MgZnGe2As4 (Pc)

MgZnGe2As4 was modelled from ZnGeN2 (Pna21) by replacing N by As, then replacing 50% of the Zn by Mg in an ordered pattern.

Method
We optimised the atoms and lattice with plane-wave HSE06 in our DFT code, keeping the symmetry. For comparison we relaxed it with r2SCAN (our DFT code) and the machine-learned potential PET-OMat-S.

Computing times, on virtual CPUs of a shared AMD EPYC server
Method | k-points | One run
HSE06 (our DFT code) | 3×3×3 | 78 s on 4 CPUs
r2SCAN (our DFT code) | 4×4×4 | 2 min on 2 CPUs
r2SCAN+rVV10 (our DFT code) | 4×4×4 | 70 s on 2 CPUs
HISS (our DFT code) | 3×3×3 | 2.3 min on 2 CPUs
PET-OMat-S | n/a | under 1 s on 1 CPU
One run is the wall time to compute the 16-atom cell from scratch, at fixed geometry with those k-points, plus any analysis of its bands, orbitals and charges, which differs between methods. Semilocal runs correct the energies, forces and stresses of HSE06 (our DFT code) and HISS (our DFT code) for a coarse k-mesh, and a single run's time leaves them out.

The HSE06 k-mesh is coarse, which can put its gap about 0.05 eV off.

Structure
Monoclinic, Pc (No. 7), with a = 6.669 Å, b = 6.977 Å, c = 10.553 Å, β = 129.1°
As 2a (0.751, 0.670, 0.3838), 2a (0.490, 0.189, 0.1233), 2a (0.240, 0.345, 0.3664), 2a (0.018, 0.157, 0.6267)
Zn 2a (0.878, 0.341, 0.3769)
Mg 2a (0.623, 0.160, 0.6233)
Ge 2a (0.373, 0.672, 0.3729), 2a (0.126, 0.179, 0.1267)

Properties
Band gap (eV): HSE06 gives 1.21, r2SCAN gives 0.86
Formation energy (eV/atom): HSE06 gives −0.282, r2SCAN gives −0.281, PET-OMat-S gives −0.200
Volume per atom (Å³): HSE06 gives 23.80, r2SCAN gives 23.64, PET-OMat-S gives 24.60
Bulk modulus (GPa): PET-OMat-S gives 53
Harmonic-mean electron mass (m_e): r2SCAN gives 0.078
Harmonic-mean hole mass (m_e): r2SCAN gives 0.18

In HSE06 the gap is direct. Rev-vdW-DF2 in the program VASP disagrees on the band gap, giving 0.36 eV. Local-orbital optB88-vdW in the program CP2K disagrees on the band gap, giving 0.37 eV.

Stability
At 0 K, HSE06 finds no imaginary vibration at the zone centre. Its HSE06 energy of mixing from ZnGeAs2 and MgGeAs2 in the Pna21 structure is +7 meV/atom.